Relaxed structures: Co2PdNi3

Biaxial strain was applied to Co2PdNi3 in the (0001) plane. Positive strain is tensile. The atoms and the rest of the lattice relaxed, so that the only stress is the imposed one.

Co2PdNi3 (P3m1), -1.5% biaxial strain in the (0001) plane, spin-polarized, relaxed in PBEsol (VASP):
{"group": "P3m1", "cell": {"a": 2.487, "c": 12.319}, "sites": [["Co", "1c", "2/3", "1/3", 0.1719], ["Co", "1c", "2/3", "1/3", 0.6542], ["Ni", "1a", 0, 0, 0.3322], ["Ni", "1b", "1/3", "2/3", 0.0131], ["Ni", "1b", "1/3", "2/3", 0.4957], ["Pd", "1a", 0, 0, 0.833]]}

Co2PdNi3 (P3m1), -3% biaxial strain in the (0001) plane, spin-polarized, relaxed in PBEsol (VASP):
{"group": "P3m1", "cell": {"a": 2.449, "c": 12.437}, "sites": [["Co", "1c", "2/3", "1/3", 0.172], ["Co", "1c", "2/3", "1/3", 0.654], ["Ni", "1a", 0, 0, 0.3322], ["Ni", "1b", "1/3", "2/3", 0.0133], ["Ni", "1b", "1/3", "2/3", 0.4955], ["Pd", "1a", 0, 0, 0.833]]}

Co2PdNi3 (P3m1), -4.5% biaxial strain in the (0001) plane, spin-polarized, relaxed in PBEsol (VASP):
{"group": "P3m1", "cell": {"a": 2.411, "c": 12.557}, "sites": [["Co", "1c", "2/3", "1/3", 0.1722], ["Co", "1c", "2/3", "1/3", 0.6536], ["Ni", "1a", 0, 0, 0.3323], ["Ni", "1b", "1/3", "2/3", 0.0136], ["Ni", "1b", "1/3", "2/3", 0.4952], ["Pd", "1a", 0, 0, 0.8331]]}

Co2PdNi3 (P3m1), -4.5% biaxial strain in the (0001) plane, other dimensions held, spin-polarized, relaxed in PBEsol (VASP):
{"group": "P3m1", "cell": {"a": 2.411, "c": 12.202}, "sites": [["Co", "1c", "2/3", "1/3", 0.1721], ["Co", "1c", "2/3", "1/3", 0.6541], ["Ni", "1a", 0, 0, 0.3324], ["Ni", "1b", "1/3", "2/3", 0.013], ["Ni", "1b", "1/3", "2/3", 0.4953], ["Pd", "1a", 0, 0, 0.8331]]}
